Relaxed structures: RuCoAl

Biaxial strain was applied to RuCoAl in the (001) plane. Positive strain is tensile. Indices refer to the conventional cell of the ordered crystal (Cmcm). On the tetragonal axes of the simpler crystal in which Al and Co aren't told apart, (001) is of the type {110}. The atoms and the rest of the lattice relaxed, so that the only stress is the imposed one.

RuCoAl (Cmcm), spin-polarized, relaxed in r2SCAN:
{"group": "Cmcm", "cell": {"a": 4.218, "b": 8.695, "c": 4.223}, "sites": [["Al", "4c", 0, 0.4075, 0.75], ["Co", "4c", 0, 0.0731, 0.75], ["Ru", "4c", 0, 0.2587, 0.25]]}

RuCoAl (Cmcm), spin-polarized, relaxed in r2SCAN+rVV10:
{"group": "Cmcm", "cell": {"a": 4.205, "b": 8.674, "c": 4.212}, "sites": [["Al", "4c", 0, 0.4079, 0.25], ["Co", "4c", 0, 0.0729, 0.25], ["Ru", "4c", 0, 0.2586, 0.75]]}

RuCoAl (Cmcm), spin-polarized, relaxed in HSE06:
{"group": "Cmcm", "cell": {"a": 4.268, "b": 8.739, "c": 4.258}, "sites": [["Al", "4c", 0, 0.4037, 0.25], ["Co", "4c", 0, 0.0788, 0.25], ["Ru", "4c", 0, 0.2579, 0.75]]}

RuCoAl (Cmcm), spin-polarized, relaxed in HSE12:
{"group": "Cmcm", "cell": {"a": 4.268, "b": 8.736, "c": 4.256}, "sites": [["Al", "4c", 0, 0.4028, 0.75], ["Co", "4c", 0, 0.0792, 0.75], ["Ru", "4c", 0, 0.2577, 0.25]]}

RuCoAl (Cmcm), -1.6% biaxial strain in the (001) plane, spin-polarized, relaxed in r2SCAN:
{"group": "Cmcm", "cell": {"a": 4.149, "b": 8.559, "c": 4.267}, "sites": [["Al", "4c", 0, 0.4081, 0.25], ["Co", "4c", 0, 0.0723, 0.25], ["Ru", "4c", 0, 0.2596, 0.75]]}

RuCoAl (Cmcm), -1.6% biaxial strain in the (001) plane, spin-polarized, relaxed in PBEsol:
{"group": "Cmcm", "cell": {"a": 4.112, "b": 8.344, "c": 4.283}, "sites": [["Al", "4c", 0, 0.4086, 0.75], ["Co", "4c", 0, 0.0673, 0.75], ["Ru", "4c", 0, 0.2587, 0.25]]}

RuCoAl (Cmcm), -1.6% biaxial strain in the (001) plane, spin-polarized, relaxed in r2SCAN+rVV10:
{"group": "Cmcm", "cell": {"a": 4.138, "b": 8.535, "c": 4.256}, "sites": [["Al", "4c", 0, 0.4084, 0.25], ["Co", "4c", 0, 0.0721, 0.25], ["Ru", "4c", 0, 0.2594, 0.75]]}

RuCoAl (Cmcm), -1.6% biaxial strain in the (001) plane, spin-polarized, relaxed in HSE06:
{"group": "Cmcm", "cell": {"a": 4.197, "b": 8.605, "c": 4.299}, "sites": [["Al", "4c", 0, 0.4047, 0.25], ["Co", "4c", 0, 0.0781, 0.25], ["Ru", "4c", 0, 0.2584, 0.75]]}

RuCoAl (Cmcm), -1.6% biaxial strain in the (001) plane, spin-polarized, relaxed in HSE12:
{"group": "Cmcm", "cell": {"a": 4.199, "b": 8.597, "c": 4.297}, "sites": [["Al", "4c", 0, 0.4041, 0.25], ["Co", "4c", 0, 0.0785, 0.25], ["Ru", "4c", 0, 0.2583, 0.75]]}

RuCoAl (Cmcm), -0.8% biaxial strain in the (001) plane, spin-polarized, relaxed in r2SCAN:
{"group": "Cmcm", "cell": {"a": 4.183, "b": 8.629, "c": 4.244}, "sites": [["Al", "4c", 0, 0.4078, 0.75], ["Co", "4c", 0, 0.0727, 0.75], ["Ru", "4c", 0, 0.2591, 0.25]]}

RuCoAl (Cmcm), -0.8% biaxial strain in the (001) plane, spin-polarized, relaxed in PBEsol:
{"group": "Cmcm", "cell": {"a": 4.146, "b": 8.412, "c": 4.261}, "sites": [["Al", "4c", 0, 0.4082, 0.25], ["Co", "4c", 0, 0.0671, 0.25], ["Ru", "4c", 0, 0.2584, 0.75]]}

RuCoAl (Cmcm), -0.8% biaxial strain in the (001) plane, spin-polarized, relaxed in r2SCAN+rVV10:
{"group": "Cmcm", "cell": {"a": 4.171, "b": 8.604, "c": 4.233}, "sites": [["Al", "4c", 0, 0.4082, 0.25], ["Co", "4c", 0, 0.0726, 0.25], ["Ru", "4c", 0, 0.2589, 0.75]]}

RuCoAl (Cmcm), -0.8% biaxial strain in the (001) plane, spin-polarized, relaxed in HSE06:
{"group": "Cmcm", "cell": {"a": 4.231, "b": 8.675, "c": 4.278}, "sites": [["Al", "4c", 0, 0.4041, 0.75], ["Co", "4c", 0, 0.0785, 0.75], ["Ru", "4c", 0, 0.2581, 0.25]]}

RuCoAl (Cmcm), -0.8% biaxial strain in the (001) plane, spin-polarized, relaxed in HSE12:
{"group": "Cmcm", "cell": {"a": 4.233, "b": 8.666, "c": 4.278}, "sites": [["Al", "4c", 0, 0.4035, 0.25], ["Co", "4c", 0, 0.0788, 0.25], ["Ru", "4c", 0, 0.2581, 0.75]]}

RuCoAl (Cmcm), +0.8% biaxial strain in the (001) plane, spin-polarized, relaxed in r2SCAN:
{"group": "Cmcm", "cell": {"a": 4.25, "b": 8.768, "c": 4.203}, "sites": [["Al", "4c", 0, 0.4073, 0.25], ["Co", "4c", 0, 0.0735, 0.25], ["Ru", "4c", 0, 0.2583, 0.75]]}

RuCoAl (Cmcm), +0.8% biaxial strain in the (001) plane, spin-polarized, relaxed in PBEsol:
{"group": "Cmcm", "cell": {"a": 4.213, "b": 8.547, "c": 4.218}, "sites": [["Al", "4c", 0, 0.4073, 0.25], ["Co", "4c", 0, 0.0669, 0.25], ["Ru", "4c", 0, 0.2577, 0.75]]}

RuCoAl (Cmcm), +0.8% biaxial strain in the (001) plane, spin-polarized, relaxed in r2SCAN+rVV10:
{"group": "Cmcm", "cell": {"a": 4.238, "b": 8.743, "c": 4.192}, "sites": [["Al", "4c", 0, 0.4076, 0.75], ["Co", "4c", 0, 0.0733, 0.75], ["Ru", "4c", 0, 0.2582, 0.25]]}

RuCoAl (Cmcm), +0.8% biaxial strain in the (001) plane, spin-polarized, relaxed in HSE06:
{"group": "Cmcm", "cell": {"a": 4.299, "b": 8.815, "c": 4.242}, "sites": [["Al", "4c", 0, 0.4029, 0.25], ["Co", "4c", 0, 0.0794, 0.25], ["Ru", "4c", 0, 0.2577, 0.75]]}

RuCoAl (Cmcm), +0.8% biaxial strain in the (001) plane, spin-polarized, relaxed in HSE12:
{"group": "Cmcm", "cell": {"a": 4.301, "b": 8.806, "c": 4.239}, "sites": [["Al", "4c", 0, 0.4021, 0.25], ["Co", "4c", 0, 0.0796, 0.25], ["Ru", "4c", 0, 0.2575, 0.75]]}

RuCoAl (Cmcm), +1.6% biaxial strain in the (001) plane, spin-polarized, relaxed in r2SCAN:
{"group": "Cmcm", "cell": {"a": 4.284, "b": 8.837, "c": 4.184}, "sites": [["Al", "4c", 0, 0.407, 0.25], ["Co", "4c", 0, 0.0739, 0.25], ["Ru", "4c", 0, 0.2579, 0.75]]}

RuCoAl (Cmcm), +1.6% biaxial strain in the (001) plane, spin-polarized, relaxed in PBEsol:
{"group": "Cmcm", "cell": {"a": 4.246, "b": 8.615, "c": 4.196}, "sites": [["Al", "4c", 0, 0.4069, 0.75], ["Co", "4c", 0, 0.067, 0.75], ["Ru", "4c", 0, 0.2573, 0.25]]}

RuCoAl (Cmcm), +1.6% biaxial strain in the (001) plane, spin-polarized, relaxed in r2SCAN+rVV10:
{"group": "Cmcm", "cell": {"a": 4.272, "b": 8.813, "c": 4.173}, "sites": [["Al", "4c", 0, 0.4073, 0.25], ["Co", "4c", 0, 0.0737, 0.25], ["Ru", "4c", 0, 0.2578, 0.75]]}

RuCoAl (Cmcm), +1.6% biaxial strain in the (001) plane, spin-polarized, relaxed in HSE06:
{"group": "Cmcm", "cell": {"a": 4.333, "b": 8.885, "c": 4.225}, "sites": [["Al", "4c", 0, 0.4022, 0.75], ["Co", "4c", 0, 0.0798, 0.75], ["Ru", "4c", 0, 0.2575, 0.25]]}

RuCoAl (Cmcm), +1.6% biaxial strain in the (001) plane, spin-polarized, relaxed in HSE12:
{"group": "Cmcm", "cell": {"a": 4.335, "b": 8.876, "c": 4.222}, "sites": [["Al", "4c", 0, 0.4014, 0.25], ["Co", "4c", 0, 0.08, 0.25], ["Ru", "4c", 0, 0.2573, 0.75]]}

RuCoAl (Cmcm), +1.6% biaxial strain in the (001) plane, other dimensions held, spin-polarized, relaxed in r2SCAN:
{"group": "Cmcm", "cell": {"a": 4.284, "b": 8.837, "c": 4.223}, "sites": [["Al", "4c", 0, 0.4066, 0.25], ["Co", "4c", 0, 0.0743, 0.25], ["Ru", "4c", 0, 0.2583, 0.75]]}

RuCoAl (Cmcm), +1.6% biaxial strain in the (001) plane, other dimensions held, spin-polarized, relaxed in PBEsol:
{"group": "Cmcm", "cell": {"a": 4.246, "b": 8.615, "c": 4.239}, "sites": [["Al", "4c", 0, 0.4064, 0.75], ["Co", "4c", 0, 0.067, 0.75], ["Ru", "4c", 0, 0.2578, 0.25]]}

RuCoAl (Cmcm), +1.6% biaxial strain in the (001) plane, other dimensions held, spin-polarized, relaxed in r2SCAN+rVV10:
{"group": "Cmcm", "cell": {"a": 4.272, "b": 8.813, "c": 4.212}, "sites": [["Al", "4c", 0, 0.407, 0.25], ["Co", "4c", 0, 0.0741, 0.25], ["Ru", "4c", 0, 0.2581, 0.75]]}

RuCoAl (Cmcm), +1.6% biaxial strain in the (001) plane, other dimensions held, spin-polarized, relaxed in HSE06:
{"group": "Cmcm", "cell": {"a": 4.333, "b": 8.885, "c": 4.26}, "sites": [["Al", "4c", 0, 0.4017, 0.75], ["Co", "4c", 0, 0.0798, 0.75], ["Ru", "4c", 0, 0.2575, 0.25]]}

RuCoAl (Cmcm), +1.6% biaxial strain in the (001) plane, other dimensions held, spin-polarized, relaxed in HSE12:
{"group": "Cmcm", "cell": {"a": 4.335, "b": 8.876, "c": 4.256}, "sites": [["Al", "4c", 0, 0.4009, 0.25], ["Co", "4c", 0, 0.08, 0.25], ["Ru", "4c", 0, 0.2572, 0.75]]}
